Relaxed structures: Sc4TiAs5

Films of Sc4TiAs5 were cut with (100) or (110) faces. Each has the bulk's composition, and bare surfaces. Indices refer to the conventional cell of the ordered crystal (I4/m). On the cubic axes of the simpler crystal in which Sc and Ti aren't told apart, (100) is of the type {310} and (110) is of the type {210}. The in-plane lattice was held at the bulk's, and all atoms relaxed.

The (100) surface of Sc4TiAs5 (I4/m), 8.4 Å film, relaxed in r2SCAN:
20
Lattice="8.5428 0 0 0 5.4112 0 0 0 20.7276" pbc="T T F"
As 0.726 0 6.334
Sc 0.567 2.706 6.653
As 6.613 2.706 7.304
Sc 6.821 0 7.464
As 4.282 0 8.182
Ti 4.36 2.706 8.474
Sc 1.731 0 8.911
As 1.797 2.706 9.017
As 7.704 0 9.939
Sc 7.726 2.706 9.932
Sc 5.088 0 10.796
As 5.11 2.706 10.789
As 2.474 0 11.71
Sc 2.541 2.706 11.817
Ti 8.455 0 12.254
As 8.532 2.706 12.546
Sc 5.993 2.706 13.263
As 6.201 0 13.424
Sc 3.705 0 14.074
As 3.545 2.706 14.394

The (100) surface of Sc4TiAs5 (I4/m), 8.4 Å film, relaxed in PBEsol:
20
Lattice="8.4464 0 0 0 5.3503 0 0 0 20.7276" pbc="T T F"
As 0.748 0 6.382
Sc 0.587 2.675 6.701
As 6.55 2.675 7.329
Sc 6.753 0 7.497
As 4.23 0 8.187
Ti 4.304 2.675 8.476
Sc 1.707 0 8.957
As 1.776 2.675 9.057
As 7.613 0 9.949
Sc 7.637 2.675 9.933
Sc 5.033 0 10.795
As 5.057 2.675 10.779
As 2.447 0 11.67
Sc 2.516 2.675 11.77
Ti 8.365 0 12.251
As 8.439 2.675 12.54
Sc 5.916 2.675 13.231
As 6.12 0 13.398
Sc 3.636 0 14.027
As 3.476 2.675 14.346

The (110) surface of Sc4TiAs5 (I4/m), 11.9 Å film, relaxed in r2SCAN:
20
Lattice="6.6189 0.0001 0 -2.212 4.9384 0 0 0 23.7212" pbc="T T F"
As -0.001 2.964 6.376
Sc 1.282 0.574 6.646
As 3.431 1.537 7.589
Sc 2.105 3.907 7.755
Ti -1.088 2.477 8.759
As 4.385 4.929 8.8
Sc 2.189 0.98 10.088
As 1.036 3.429 10.062
As 4.444 1.99 11.181
Sc 3.306 4.446 11.239
As 1.069 0.479 12.54
Sc -0.005 2.962 12.482
Sc 3.324 1.489 13.633
As 2.265 3.979 13.659
As -1.084 2.479 14.921
Ti 4.389 4.93 14.962
Sc 1.196 3.5 15.966
As 2.082 0.932 16.132
Sc 4.231 1.895 17.076
As 3.302 4.444 17.345

The (110) surface of Sc4TiAs5 (I4/m), 11.9 Å film, relaxed in PBEsol:
20
Lattice="6.5442 0 0 -2.1871 4.8828 0 0 0 23.7212" pbc="T T F"
As -0.015 2.925 6.43
Sc 1.257 0.563 6.696
As 3.402 1.524 7.62
Sc 2.085 3.865 7.791
Ti -1.072 2.451 8.816
As 4.332 4.872 8.843
Sc 2.161 0.968 10.102
As 1.029 3.392 10.082
As 4.392 1.967 11.19
Sc 3.264 4.393 11.246
As 1.059 0.474 12.531
Sc -0.001 2.931 12.475
Sc 3.29 1.474 13.619
As 2.235 3.932 13.639
As -1.068 2.453 14.878
Ti 4.336 4.873 14.905
Sc 1.179 3.459 15.93
As 2.049 0.918 16.101
Sc 4.194 1.879 17.025
As 3.278 4.4 17.291
